Pb3S2Se (P2/m)

The starting structure is that of PbS (Fm-3m), with 1/3 of the S replaced by Se in one ordered arrangement.

How was it computed?
Structure relaxed by PBEsol in the program GPAW. Also run on that structure: the hybrid HSE06 (VASP) and r2SCAN (VASP). Relaxed separately: the machine-learned potential PET-OMat-S.

Computing times, on virtual CPUs of a shared server
Method | k-points | One run
PBEsol (GPAW) | 4×7×3 | 2.6 min on 6 CPUs
r2SCAN (VASP) | 4×7×3 | not given
HSE06 (VASP) | 2×4×2 | not given
PET-OMat-S | n/a | under 1 s on 1 CPU
One run is the wall time to compute the 12-atom cell from scratch, at fixed geometry with those k-points, plus any analysis of its bands, orbitals and charges, which differs between methods.

Spin-orbit coupling is left out of the properties listed below, though the crystal holds Pb. The formation energy's elemental references include the S8 molecule.

Where are the atoms?
The crystal is monoclinic (P2/m). Its primitive cell in extended XYZ format, in Å:
12
Lattice="-7.3021 0 0 0 -4.2172 0 0 0 10.327" pbc="T T T"
S -3.651 0 5.163
S 0 -2.109 5.163
S -1.216 0 1.724
S -6.086 0 8.603
Se -2.433 -2.109 8.565
Se -4.869 -2.109 1.762
Pb -1.18 0 6.824
Pb -4.905 -2.109 6.857
Pb -6.122 0 3.503
Pb 0 -2.109 0
Pb -2.397 -2.109 3.47
Pb -3.651 0 0

What does the calculation predict?
Band gap (eV): PBEsol gives 0.04, HSE06 gives 0.65, r2SCAN gives 0.45
Formation energy (eV/atom): PBEsol gives −0.541, PET-OMat-S gives −0.550
Volume per atom (Å³): PBEsol gives 26.50, PET-OMat-S gives 28.08
Bulk modulus (GPa): PET-OMat-S gives 50

The PBEsol gap is so narrow that the bands may be crossed or inverted.

What is known of its stability?
At 0 K, PET-OMat-S finds it unstable, with imaginary vibration at the zone centre (down to 27i cm⁻¹).